Orthorhombic RuSiO4 from first principles

RuSiO4 was modelled from RuO2 (P42/mnm) by making a 1 + 1 superlattice of Ru and W (001) planes, then replacing W by Si.

We optimised the atoms and lattice with plane-wave r2SCAN in VASP, keeping the symmetry. We then ran RPA@r2SCAN (VASP) on the result. For comparison we relaxed it with the machine-learned potential PET-OMAD-S and BEEF-vdW (VASP).

Computing times, on virtual CPUs of a shared Intel Xeon server
Method | k-points | One run
r2SCAN (VASP) | 12×7×7 | not given
r2SCAN (GPAW) | 12×7×7 | 3 min on 6 CPUs
BEEF-vdW (VASP) | 12×7×7 | not given
RPA@r2SCAN (VASP) | n/a | not given
PET-OMAD-S | n/a | under 1 s on 1 CPU
PBEsol+DMFT (w2dynamics) | 18×10×10 | not given
One run is the wall time to compute the 6-atom cell from scratch, at fixed geometry with those k-points, plus any analysis of its bands, orbitals and charges, which differs between methods. The RPA's time for a cell covers about twenty starts of its program, on the primitive cell and several k-meshes, which count as one run. DMFT's k-points and times are for primitive cells, which can have fewer atoms, and one run covers its bands and all the iterations of its loop.

A machine-learned potential finds that this structure, once disturbed, distorts and gains at least 6 meV per atom. The RPA's numerical error is about 5 meV per atom in a crystal with a clear gap and 15 in one without, or at times three times that, so it doesn't resolve smaller differences. BEEF-vdW is a GGA with nonlocal correlation for dispersion forces, fitted with surface chemistry in mind. The density of states is a broadened average over interpolated bands, and can be 20% or more from the value at the Fermi level itself.

The crystal is orthorhombic, Cmmm (No. 65), with a = 6.281 Å, b = 6.439 Å, c = 2.706 Å. Its sites are O 4i (0, 0.278, 0), 4h (0.181, 0, 1/2); Si 2a (0, 0, 0); Ru 2c (0, 1/2, 1/2).

At 0 K, BEEF-vdW finds no imaginary vibration at the zone centre, though PET-OMAD-S finds it unstable against strain.

Formation energy (eV/atom): r2SCAN gives −1.954, RPA@r2SCAN gives −1.854, BEEF-vdW gives −1.721
Volume per atom (Å³): r2SCAN gives 9.12, PET-OMAD-S gives 9.11, BEEF-vdW gives 9.42
Bulk modulus (GPa): BEEF-vdW gives 249
Density of states at E_F (states/eV per atom): r2SCAN gives 0.37, BEEF-vdW gives 0.43
Shear modulus (GPa): BEEF-vdW gives 127
Debye temperature from elasticity (K): BEEF-vdW gives 744
Highest phonon at Γ (cm⁻¹): PET-OMAD-S gives 865, BEEF-vdW gives 843

It has no band gap in r2SCAN, and the states at the Fermi level are mainly Ru d and O p. Dynamical mean-field theory (PBEsol+DMFT in w2dynamics; U = 4.8 eV and J = 0.62 eV on Ru d; a static U of 8 eV on O p) describes the paramagnet at 600 K. Such results depend on U and J, and some true Mott insulators stay metals. The paramagnet is a metal whose quasiparticles are damped, so its mass enhancement is rough. It has a mass enhancement of 2.1 and unscreened d moments of up to 0.9 μB.